Relaxed structures: Y3NO3

One point defect at a time was put into Y3NO3: O vacancy; Y vacancy (next to 2 N and 4 O). The perfect cell has 28 atoms. Its lattice was held, and the atoms relaxed.

A neutral O vacancy in Y3NO3 (R-3m), 28-atom cell, relaxed in r2SCAN (VASP):
27
Lattice="3.3956 -5.8814 0 6.7913 0 0 -3.3956 -1.9605 11.0253" pbc="T T T"
Y 6.799 -5.883 0.015
Y 1.703 -2.947 0.015
N 6.799 -3.925 1.268
O 3.406 -3.774 1.342
O 1.845 -1.065 1.349
O 4.971 -1.063 1.342
Y 3.408 -5.889 2.088
Y 3.405 -1.966 2.743
Y 6.82 -3.938 3.441
O 6.783 -6.067 4.147
O 1.855 -2.841 4.147
O 4.971 -2.87 4.16
N 3.382 -5.873 4.261
Y 5.086 -6.857 5.516
Y 3.403 -3.904 5.481
Y 5.082 -0.995 5.481
N 3.409 -1.968 6.742
O 4.911 -4.979 6.863
O -0.024 -1.764 6.863
Y -0.112 -3.856 7.642
Y 3.405 -5.887 8.299
Y 3.4 -1.963 8.91
O 1.849 -6.797 9.691
O 4.962 -6.786 9.676
O 3.415 -4.084 9.691
N -0.001 -3.92 9.788
Y 1.704 -4.905 11.022

A neutral O vacancy in Y3NO3 (R-3m), 28-atom cell, relaxed in PBEsol (VASP):
27
Lattice="3.3717 -5.84 0 6.7434 0 0 -3.3717 -1.9467 10.9518" pbc="T T T"
Y 6.751 -5.841 0.015
Y 1.691 -2.926 0.015
N 6.752 -3.898 1.26
O 3.382 -3.749 1.333
O 1.832 -1.057 1.339
O 4.938 -1.055 1.333
Y 3.385 -5.847 2.068
Y 3.381 -1.952 2.723
Y 6.773 -3.91 3.426
O 6.737 -6.024 4.121
O 1.842 -2.822 4.121
O 4.936 -2.85 4.135
N 3.36 -5.833 4.234
Y 3.381 -3.876 5.442
Y 5.047 -0.99 5.442
Y 5.051 -6.81 5.481
N 3.388 -1.956 6.691
O 4.876 -4.944 6.817
O -0.024 -1.75 6.817
Y -0.12 -3.824 7.59
Y 3.38 -5.845 8.246
Y 3.377 -1.95 8.85
O 1.835 -6.75 9.628
O 4.925 -6.737 9.609
O 3.391 -4.054 9.628
N 0 -3.893 9.725
Y 1.692 -4.87 10.949

A neutral Y vacancy (next to 2 N and 4 O) in Y3NO3 (R-3m), 28-atom cell, spin-polarized, relaxed in r2SCAN (VASP):
{"group": "C2/m", "cell": {"a": 11.763, "b": 6.791, "c": 11.702, "beta": 109.58}, "sites": [["N", "4i", 0.1281, 0, 0.3798], ["N", "4i", 0.1309, 0.5, 0.8891], ["O", "4i", 0.1343, 0, 0.8799], ["O", "4i", 0.1427, 0.5, 0.3796], ["O", "8j", 0.1296, 0.2714, 0.1182], ["O", "8j", 0.1534, 0.2591, 0.6363], ["Y", "2b", 0, 0.5, 0], ["Y", "4e", 0.25, 0.25, 0], ["Y", "4f", 0.25, 0.25, 0.5], ["Y", "4i", 0.0619, 0.5, 0.6873], ["Y", "4i", 0.0653, 0, 0.1784], ["Y", "4i", 0.2377, 0, 0.7416]]}

A neutral Y vacancy (next to 2 N and 4 O) in Y3NO3 (R-3m), 28-atom cell, spin-polarized, relaxed in PBEsol (VASP):
{"group": "C2/m", "cell": {"a": 11.68, "b": 6.743, "c": 11.623, "beta": 109.57}, "sites": [["N", "4i", 0.1298, 0, 0.3801], ["N", "4i", 0.1313, 0.5, 0.8894], ["O", "4i", 0.134, 0, 0.8796], ["O", "4i", 0.1427, 0.5, 0.3791], ["O", "8j", 0.13, 0.2721, 0.1187], ["O", "8j", 0.1526, 0.2589, 0.6358], ["Y", "2b", 0, 0.5, 0], ["Y", "4e", 0.25, 0.25, 0], ["Y", "4f", 0.25, 0.25, 0.5], ["Y", "4i", 0.0617, 0.5, 0.6876], ["Y", "4i", 0.0661, 0, 0.1788], ["Y", "4i", 0.2378, 0, 0.742]]}
